Computed properties of TiWO3 (C2/m)

The starting structure is that of Nb2O3 (C2/m), with Nb replaced by equal parts of Ti and W in one ordered arrangement.

How was it computed?
Structure relaxed by r2SCAN in our DFT code. Also run on that structure: the hybrid HSE06 (our DFT code). Relaxed separately: PBEsol (our DFT code).

Computing times, on virtual CPUs of a shared AMD EPYC server
Method | k-points | One run
r2SCAN (our DFT code) | 11×11×5 | 99 s on 1 CPU
r2SCAN (VASP) | 11×11×5 | not given
PBEsol (our DFT code) | 11×11×5 | 62 s on 1 CPU
SCAN+rVV10 (VASP) | 11×11×5 | not given
r2SCAN (our DFT code, second run) | 11×11×5 | 69 s on 1 CPU
HSE06 (our DFT code) | 10×10×5 | 92 s on 8 CPUs
PBEsol+DMFT (w2dynamics) | 12×12×6 | not given
One run is the wall time to compute the 10-atom cell from scratch, at fixed geometry with those k-points, plus any analysis of its bands, orbitals and charges, which differs between methods. DMFT's k-points and times are for primitive cells, which can have fewer atoms, and one run covers its bands and all the iterations of its loop.

HSE06 tends to make a metal's bands too wide and its moments too large, so a GGA is often nearer to measurement. The density of states is a broadened average over interpolated bands, and can be 20% or more from the value at the Fermi level itself.

Where are the atoms?
The crystal is monoclinic (C2/m). Its primitive cell in JSON:
{"lattice_angstrom": [[0.0, -2.8039, 0.0], [-5.7045, 1.402, -0.1431], [2.6079, 0.0, -6.5481]], "species": ["O", "O", "O", "O", "O", "O", "Ti", "Ti", "W", "W"], "fractional": [[0.8697, 0.7394, 0.4544], [0.1303, 0.2606, 0.5456], [0.7901, 0.5803, 0.8565], [0.2099, 0.4197, 0.1435], [0.5135, 0.0271, 0.7998], [0.4865, 0.9729, 0.2002], [0.8629, 0.7259, 0.1646], [0.1371, 0.2741, 0.8354], [0.6718, 0.3436, 0.3583], [0.3282, 0.6564, 0.6417]]}

What does the calculation predict?
Property | r2SCAN | HSE06 | PBEsol
Formation energy (eV/atom) | −2.326 | n/a | −2.239
Volume per atom (Å³) | 10.58 | n/a | 10.40
Bulk modulus (GPa) | n/a | n/a | 223
Density of states at E_F (states/eV per atom) | 0.57 | 0.34 | 0.50

It has no band gap in r2SCAN, and the states at the Fermi level are mainly Ti d and W d. It has none in HSE06 either. The machine-learned potential MACE-MPA-0 has no result, as it relaxes the parent to another structure. Dynamical mean-field theory (PBEsol+DMFT in w2dynamics; U = 4.6 eV and J = 0.57 eV on Ti d; a static U of 8 eV on O p) describes the paramagnet at 600 K. Such results depend on U and J, and some true Mott insulators stay metals. The paramagnet is a Fermi liquid. It has a mass enhancement of 1.4 and no large unscreened d moment.

What is known of its stability?
At 0 K, PBEsol finds no imaginary vibration at the zone centre.